Relaxed structures: Cu3Ni

The outermost plane of Cu on both faces of a (111) film of Cu3Ni was replaced by Co, Ag or Pt. The film has 16 atoms in its cell. They relaxed, at the in-plane lattice that an earlier step gave it.

A (111) film of Cu3Ni, about 8 Å thick, relaxed in PBEsol (VASP):
16
Lattice="5.0005 0 0 -2.5002 4.3305 0 0 0 19.1243" pbc="T T F"
Cu 1.25 0.72 6.506
Cu -0.001 2.888 6.506
Cu 2.501 2.888 6.506
Ni 3.75 0.722 6.567
Cu 0.005 1.446 8.548
Cu 2.495 1.446 8.548
Ni -1.25 3.609 8.528
Cu 1.25 3.603 8.548
Cu -1.25 2.171 10.576
Ni 1.25 2.165 10.596
Cu -2.495 4.328 10.576
Cu -0.005 4.328 10.576
Cu 1.25 0.723 12.618
Ni 3.75 0.722 12.557
Cu 0.001 2.886 12.618
Cu 2.499 2.886 12.618

A (111) film of Cu3Ni, about 8 Å thick, with Co for the outermost Cu, spin-polarized, relaxed in PBEsol (VASP):
16
Lattice="5.0005 0 0 -2.5002 4.3305 0 0 0 19.1147" pbc="T T F"
Co 1.25 0.696 6.54
Ni 3.75 0.722 6.503
Co -0.022 2.9 6.54
Co 2.522 2.9 6.54
Cu 0.004 1.446 8.538
Cu 2.496 1.446 8.538
Ni -1.25 3.609 8.5
Cu 1.25 3.604 8.538
Cu -1.25 2.17 10.577
Ni 1.25 2.165 10.615
Cu -2.496 4.328 10.577
Cu -0.004 4.328 10.577
Co 1.25 0.747 12.574
Ni 3.75 0.722 12.612
Co 0.022 2.874 12.574
Co 2.478 2.874 12.574

A (111) film of Cu3Ni, about 8 Å thick, with Ag for the outermost Cu, relaxed in PBEsol (VASP):
16
Lattice="5.0005 0 0 -2.5002 4.3305 0 0 0 19.1147" pbc="T T F"
Ag 1.25 0.723 6.179
Ag 0.001 2.887 6.179
Ag 2.499 2.887 6.179
Ni 3.75 0.722 6.618
Ni -1.25 3.609 8.506
Cu 0.015 1.452 8.557
Cu 2.485 1.452 8.557
Cu 1.25 3.591 8.557
Cu -1.25 2.183 10.558
Ni 1.25 2.165 10.608
Cu -2.485 4.322 10.558
Cu -0.015 4.322 10.558
Ni 3.75 0.722 12.497
Ag 1.25 0.721 12.935
Ag -0.001 2.887 12.935
Ag 2.501 2.887 12.935

A (111) film of Cu3Ni, about 8 Å thick, with Pt for the outermost Cu, spin-polarized, relaxed in PBEsol (VASP):
16
Lattice="5.0005 0 0 -2.5002 4.3305 0 0 0 19.1147" pbc="T T F"
Pt 1.25 0.722 6.342
Pt 0 2.887 6.342
Pt 2.5 2.887 6.342
Ni 3.75 0.722 6.454
Ni -1.25 3.609 8.48
Cu 0.004 1.446 8.559
Cu 2.496 1.446 8.559
Cu 1.25 3.604 8.559
Cu -1.25 2.17 10.556
Ni 1.25 2.165 10.635
Cu -2.496 4.328 10.556
Cu -0.004 4.328 10.556
Ni 3.75 0.722 12.661
Pt 1.25 0.721 12.773
Pt 0 2.887 12.773
Pt 2.501 2.887 12.773
